Relaxed structures: Ti5Sn3

In Ti5Sn3, one Sn atom in 12 was replaced by Mn, Fe or Au. All runs used one cell of 32 atoms, in which the atoms and the lattice relaxed.

Mn substituting for Sn in Ti5Sn3 (P63/mcm), 1 in 12, relaxed in r2SCAN:
{"group": "Amm2", "cell": {"a": 10.814, "b": 13.817, "c": 8.016}, "sites": [["Mn", "2a", 0, 0, 0.6318], ["Sn", "2b", 0.5, 0, 0.6144], ["Sn", "4c", 0.2472, 0, 0.3923], ["Sn", "4d", 0, 0.1935, 0.1859], ["Sn", "4e", 0.5, 0.1974, 0.2], ["Sn", "8f", 0.2483, 0.1974, 0.807], ["Ti", "2a", 0, 0, 0.245], ["Ti", "2b", 0.5, 0, 0.2448], ["Ti", "4c", 0.2236, 0, 0.7427], ["Ti", "4d", 0, 0.1099, 0.8586], ["Ti", "4e", 0.5, 0.1198, 0.8868], ["Ti", "8f", 0.1201, 0.1586, 0.5035], ["Ti", "8f", 0.2553, 0.1162, 0.12], ["Ti", "8f", 0.3736, 0.1662, 0.5024]]}

Mn substituting for Sn in Ti5Sn3 (P63/mcm), 1 in 12, relaxed in PBEsol:
{"group": "Amm2", "cell": {"a": 10.699, "b": 13.722, "c": 7.951}, "sites": [["Mn", "2b", 0.5, 0, 0.6287], ["Sn", "2a", 0, 0, 0.6139], ["Sn", "4c", 0.2532, 0, 0.3927], ["Sn", "4d", 0, 0.1974, 0.2], ["Sn", "4e", 0.5, 0.1939, 0.1863], ["Sn", "8f", 0.2521, 0.1977, 0.807], ["Ti", "2a", 0, 0, 0.2451], ["Ti", "2b", 0.5, 0, 0.2406], ["Ti", "4c", 0.275, 0, 0.7446], ["Ti", "4d", 0, 0.1198, 0.8866], ["Ti", "4e", 0.5, 0.11, 0.8591], ["Ti", "8f", 0.1265, 0.1661, 0.5025], ["Ti", "8f", 0.2449, 0.1161, 0.1198], ["Ti", "8f", 0.3805, 0.1582, 0.504]]}

Mn substituting for Sn in Ti5Sn3 (P63/mcm), 1 in 12, relaxed in HSE06:
{"group": "Amm2", "cell": {"a": 10.753, "b": 13.772, "c": 7.99}, "sites": [["Mn", "2b", 0.5, 0, 0.64], ["Sn", "2a", 0, 0, 0.6147], ["Sn", "4c", 0.2525, 0, 0.3918], ["Sn", "4d", 0, 0.1978, 0.2005], ["Sn", "4e", 0.5, 0.1939, 0.186], ["Sn", "8f", 0.2508, 0.1972, 0.8069], ["Ti", "2a", 0, 0, 0.2416], ["Ti", "2b", 0.5, 0, 0.2426], ["Ti", "4c", 0.28, 0, 0.7417], ["Ti", "4d", 0, 0.1186, 0.8891], ["Ti", "4e", 0.5, 0.1084, 0.8622], ["Ti", "8f", 0.1264, 0.1663, 0.5022], ["Ti", "8f", 0.2453, 0.1152, 0.1187], ["Ti", "8f", 0.379, 0.1594, 0.5019]]}

Fe substituting for Sn in Ti5Sn3 (P63/mcm), 1 in 12, relaxed in r2SCAN:
{"group": "Amm2", "cell": {"a": 10.818, "b": 13.791, "c": 8.016}, "sites": [["Fe", "2b", 0.5, 0, 0.6369], ["Sn", "2a", 0, 0, 0.6135], ["Sn", "4c", 0.2507, 0, 0.391], ["Sn", "4d", 0, 0.1973, 0.1997], ["Sn", "4e", 0.5, 0.1935, 0.1867], ["Sn", "8f", 0.2522, 0.1977, 0.8066], ["Ti", "2a", 0, 0, 0.2441], ["Ti", "2b", 0.5, 0, 0.25], ["Ti", "4c", 0.2759, 0, 0.7417], ["Ti", "4d", 0, 0.1195, 0.8864], ["Ti", "4e", 0.5, 0.1113, 0.8588], ["Ti", "8f", 0.1266, 0.1665, 0.5022], ["Ti", "8f", 0.2447, 0.1158, 0.1187], ["Ti", "8f", 0.3802, 0.1575, 0.5042]]}

Fe substituting for Sn in Ti5Sn3 (P63/mcm), 1 in 12, relaxed in PBEsol:
{"group": "Amm2", "cell": {"a": 10.708, "b": 13.693, "c": 7.954}, "sites": [["Fe", "2b", 0.5, 0, 0.6339], ["Sn", "2a", 0, 0, 0.6131], ["Sn", "4c", 0.251, 0, 0.3913], ["Sn", "4d", 0, 0.1974, 0.1998], ["Sn", "4e", 0.5, 0.1938, 0.1871], ["Sn", "8f", 0.2526, 0.198, 0.8064], ["Ti", "2a", 0, 0, 0.2443], ["Ti", "2b", 0.5, 0, 0.2466], ["Ti", "4c", 0.2748, 0, 0.7431], ["Ti", "4d", 0, 0.1194, 0.8863], ["Ti", "4e", 0.5, 0.1113, 0.8598], ["Ti", "8f", 0.1268, 0.1665, 0.5023], ["Ti", "8f", 0.245, 0.1156, 0.1185], ["Ti", "8f", 0.3808, 0.1573, 0.5047]]}

Fe substituting for Sn in Ti5Sn3 (P63/mcm), 1 in 12, relaxed in HSE06:
{"group": "Amm2", "cell": {"a": 10.756, "b": 13.75, "c": 7.988}, "sites": [["Fe", "2a", 0, 0, 0.6435], ["Sn", "2b", 0.5, 0, 0.6134], ["Sn", "4c", 0.2496, 0, 0.3904], ["Sn", "4d", 0, 0.1942, 0.1867], ["Sn", "4e", 0.5, 0.1978, 0.2001], ["Sn", "8f", 0.2484, 0.1977, 0.807], ["Ti", "2a", 0, 0, 0.2438], ["Ti", "2b", 0.5, 0, 0.2407], ["Ti", "4c", 0.2218, 0, 0.7409], ["Ti", "4d", 0, 0.1099, 0.8614], ["Ti", "4e", 0.5, 0.1181, 0.8884], ["Ti", "8f", 0.1207, 0.1576, 0.5034], ["Ti", "8f", 0.2551, 0.1149, 0.118], ["Ti", "8f", 0.3732, 0.1664, 0.5024]]}

Au substituting for Sn in Ti5Sn3 (P63/mcm), 1 in 12, relaxed in r2SCAN:
{"group": "Amm2", "cell": {"a": 10.825, "b": 13.865, "c": 8.029}, "sites": [["Au", "2b", 0.5, 0, 0.6079], ["Sn", "2a", 0, 0, 0.6099], ["Sn", "4c", 0.2514, 0, 0.3921], ["Sn", "4d", 0, 0.1962, 0.1968], ["Sn", "4e", 0.5, 0.1952, 0.1947], ["Sn", "8f", 0.2511, 0.1966, 0.8051], ["Ti", "2a", 0, 0, 0.2418], ["Ti", "2b", 0.5, 0, 0.24], ["Ti", "4c", 0.2574, 0, 0.7531], ["Ti", "4d", 0, 0.1209, 0.8809], ["Ti", "4e", 0.5, 0.118, 0.8767], ["Ti", "8f", 0.1256, 0.1665, 0.5007], ["Ti", "8f", 0.2485, 0.118, 0.1195], ["Ti", "8f", 0.3769, 0.1633, 0.5026]]}

Au substituting for Sn in Ti5Sn3 (P63/mcm), 1 in 12, relaxed in PBEsol:
{"group": "Amm2", "cell": {"a": 10.721, "b": 13.766, "c": 7.968}, "sites": [["Au", "2a", 0, 0, 0.6061], ["Sn", "2b", 0.5, 0, 0.61], ["Sn", "4c", 0.2483, 0, 0.3924], ["Sn", "4d", 0, 0.1953, 0.1948], ["Sn", "4e", 0.5, 0.1963, 0.197], ["Sn", "8f", 0.249, 0.1967, 0.8051], ["Ti", "2a", 0, 0, 0.2387], ["Ti", "2b", 0.5, 0, 0.2424], ["Ti", "4c", 0.2419, 0, 0.7531], ["Ti", "4d", 0, 0.1177, 0.8767], ["Ti", "4e", 0.5, 0.121, 0.8809], ["Ti", "8f", 0.123, 0.1634, 0.5027], ["Ti", "8f", 0.2514, 0.1181, 0.1197], ["Ti", "8f", 0.3743, 0.1664, 0.5007]]}

Au substituting for Sn in Ti5Sn3 (P63/mcm), 1 in 12, relaxed in HSE06:
{"group": "Amm2", "cell": {"a": 10.761, "b": 13.807, "c": 7.996}, "sites": [["Au", "2a", 0, 0, 0.6073], ["Sn", "2b", 0.5, 0, 0.6094], ["Sn", "4c", 0.2479, 0, 0.3926], ["Sn", "4d", 0, 0.1954, 0.1951], ["Sn", "4e", 0.5, 0.1965, 0.1969], ["Sn", "8f", 0.249, 0.1965, 0.8051], ["Ti", "2a", 0, 0, 0.2365], ["Ti", "2b", 0.5, 0, 0.239], ["Ti", "4c", 0.243, 0, 0.7548], ["Ti", "4d", 0, 0.117, 0.8787], ["Ti", "4e", 0.5, 0.1195, 0.8824], ["Ti", "8f", 0.1234, 0.1637, 0.5024], ["Ti", "8f", 0.2518, 0.1167, 0.1187], ["Ti", "8f", 0.3745, 0.1664, 0.5005]]}
